Relaxed structures: Sc3Ir2Ga3

One point defect at a time was put into Sc3Ir2Ga3: Ir-on-Sc antisite; Ir-on-Ga antisite; Ir interstitial. The perfect cell has 24 atoms. Its lattice was held, and the atoms relaxed.

Sc3Ir2Ga3 (P31m), relaxed in r2SCAN:
{"group": "P31m", "cell": {"a": 6.969, "c": 3.402}, "sites": [["Ga", "3c", 0, 0.7637, 0.5001], ["Ir", "2b", "1/3", "2/3", 0.4998], ["Sc", "3c", 0, 0.41, 0]]}

A neutral Ir-on-Sc antisite in Sc3Ir2Ga3 (P31m), 24-atom cell, relaxed in r2SCAN:
24
Lattice="6.9687 0 3.402 -3.4844 6.0351 3.402 -3.4844 -6.0351 3.402" pbc="T T T"
Sc -1.141 -1.898 3.424
Sc 2.75 0 3.389
Sc -1.141 1.898 3.424
Ga -2.539 -4.61 4.683
Ir -0.054 -3.886 4.742
Ir -0.054 3.886 4.742
Ga -2.539 4.61 4.683
Ga 4.985 0 4.993
Ir -3.365 -2.249 5.129
Ir -3.365 2.249 5.129
Ir 3.505 -2.081 5.421
Ga 0.983 -1.436 5.358
Ga 0.983 1.436 5.358
Ir 3.505 2.081 5.421
Ga -2.008 0 5.584
Ir -4.505 0 6.585
Sc 1.836 -3.763 6.77
Sc -1.264 -2.684 6.81
Sc -1.264 2.684 6.81
Sc 1.836 3.763 6.77
Sc 2.859 0 7.048
Ga -2.13 0 8.151
Ga 1.065 -1.671 8.679
Ga 1.065 1.671 8.679

A neutral Ir-on-Sc antisite in Sc3Ir2Ga3 (P31m), 24-atom cell, relaxed in PBEsol:
24
Lattice="6.9898 0 3.2971 -3.4949 6.0533 3.2971 -3.4949 -6.0533 3.2971" pbc="T T T"
Sc 2.838 0 3.174
Sc -1.219 -1.984 3.379
Sc -1.219 1.984 3.379
Ga -2.568 -4.541 4.589
Ir 0.011 -4.001 4.552
Ir 0.011 4.001 4.552
Ga -2.568 4.541 4.589
Ga 5.134 0 4.79
Ir -3.49 -2.173 5
Ir -3.49 2.173 5
Ga 0.981 -1.431 5.118
Ga 0.981 1.431 5.118
Ir 3.539 -2.022 5.217
Ir 3.539 2.022 5.217
Ga -2.061 0 5.509
Ir -4.576 0 6.437
Sc 1.89 -3.677 6.575
Sc -1.254 -2.727 6.554
Sc -1.254 2.727 6.554
Sc 1.89 3.677 6.575
Sc 2.827 0 6.802
Ga -1.736 0 8.112
Ga 0.898 -1.584 8.371
Ga 0.898 1.584 8.371

A neutral Ir-on-Ga antisite in Sc3Ir2Ga3 (P31m), 24-atom cell, relaxed in r2SCAN:
24
Lattice="6.9687 0 3.402 -3.4844 6.0351 3.402 -3.4844 -6.0351 3.402" pbc="T T T"
Ga -1.54 0 1.621
Ga 0.84 -1.521 1.915
Ga 0.84 1.521 1.915
Sc 3.038 0 3.34
Sc -1.504 -2.407 3.446
Sc -1.504 2.407 3.446
Ga 0.897 -1.433 4.915
Ga 0.897 1.433 4.915
Ir 3.532 -2.054 5.008
Ir 3.532 2.054 5.008
Ir -3.672 -1.962 5.141
Ga -1.782 0 5.121
Ir -3.672 1.962 5.141
Ir -0.085 -3.902 5.171
Ir -0.085 3.902 5.171
Sc 2.099 -3.64 6.722
Sc 2.904 0 6.704
Sc 2.099 3.64 6.722
Sc -1.48 -2.276 6.859
Sc -4.042 0 6.949
Sc -1.48 2.276 6.859
Ga 0.784 -1.402 8.479
Ir -1.398 0 8.53
Ga 0.784 1.402 8.479

A neutral Ir-on-Ga antisite in Sc3Ir2Ga3 (P31m), 24-atom cell, relaxed in PBEsol:
24
Lattice="6.9898 0 3.2971 -3.4949 6.0533 3.2971 -3.4949 -6.0533 3.2971" pbc="T T T"
Ga -1.575 0 1.558
Ga 0.848 -1.505 1.784
Ga 0.848 1.505 1.784
Sc 3.005 0 3.241
Sc -1.501 -2.422 3.309
Sc -1.501 2.422 3.309
Ga 0.865 -1.443 4.789
Ga 0.865 1.443 4.789
Ir 3.481 -2.047 4.88
Ga -1.705 0 4.934
Ir 3.481 2.047 4.88
Ir -0.072 -3.937 4.992
Ir -3.613 -1.988 4.971
Ir -3.613 1.988 4.971
Ir -0.072 3.937 4.992
Sc 2.072 -3.645 6.55
Sc 2.884 0 6.537
Sc 2.072 3.645 6.55
Sc -1.453 -2.282 6.638
Sc -1.453 2.282 6.638
Sc -4.019 0 6.695
Ga 0.794 -1.405 8.279
Ir -1.428 0 8.293
Ga 0.794 1.405 8.279

A neutral Ir interstitial in Sc3Ir2Ga3 (P31m), 24-atom cell, relaxed in r2SCAN:
{"group": "R3m", "cell": {"a": 12.07, "c": 10.206}, "sites": [["Ga", "9b", 0.0784, 0.1567, 0.4699], ["Ga", "9b", 0.0811, 0.1622, 0.8358], ["Ga", "9b", 0.0885, 0.177, 0.1886], ["Ir", "3a", 0, 0, 0.0243], ["Ir", "18c", 0.0093, 0.3364, 0.5], ["Sc", "9b", 0.1927, 0.3853, 0.9992], ["Sc", "9b", 0.1985, 0.397, 0.6746], ["Sc", "9b", 0.2056, 0.4111, 0.3238]]}

A neutral Ir interstitial in Sc3Ir2Ga3 (P31m), 24-atom cell, relaxed in PBEsol:
{"group": "R3m", "cell": {"a": 12.107, "c": 9.891}, "sites": [["Ga", "9b", 0.0788, 0.1576, 0.4941], ["Ga", "9b", 0.0857, 0.1714, 0.8249], ["Ga", "9b", 0.0859, 0.1717, 0.181], ["Ir", "3a", 0, 0, 0.0041], ["Ir", "18c", 0.0019, 0.3347, 0.4999], ["Sc", "9b", 0.1971, 0.3942, 0.0017], ["Sc", "9b", 0.1994, 0.3987, 0.3301], ["Sc", "9b", 0.2001, 0.4001, 0.6672]]}
